Relaxed structures: CdGe2I6

In CdGe2I6, every I atom was replaced by Cl or Br. Each began in the structure of CdGe2I6, and the atoms and the lattice relaxed within its symmetry.

CdGe2I6 (P-3m1), relaxed in rVV10:
{"group": "P-3m1", "cell": {"a": 4.295, "c": 20.632}, "sites": [["Cd", "1a", 0, 0, 0], ["Ge", "2d", "1/3", "2/3", 0.3326], ["I", "2c", 0, 0, 0.246], ["I", "2d", "1/3", "2/3", 0.0853], ["I", "2d", "1/3", "2/3", 0.5806]]}

CdGe2Cl6 (P-3m1), unstable to distortion according to a learned potential, relaxed in rVV10:
{"group": "P-3m1", "cell": {"a": 3.921, "c": 17.399}, "sites": [["Cd", "1a", 0, 0, 0], ["Cl", "2c", 0, 0, 0.2457], ["Cl", "2d", "1/3", "2/3", 0.0828], ["Cl", "2d", "1/3", "2/3", 0.5816], ["Ge", "2d", "1/3", "2/3", 0.332]]}

CdGe2Br6 (P-3m1), relaxed in rVV10:
{"group": "P-3m1", "cell": {"a": 4.054, "c": 18.866}, "sites": [["Br", "2c", 0, 0, 0.2451], ["Br", "2d", "1/3", "2/3", 0.0844], ["Br", "2d", "1/3", "2/3", 0.5804], ["Cd", "1a", 0, 0, 0], ["Ge", "2d", "1/3", "2/3", 0.3323]]}
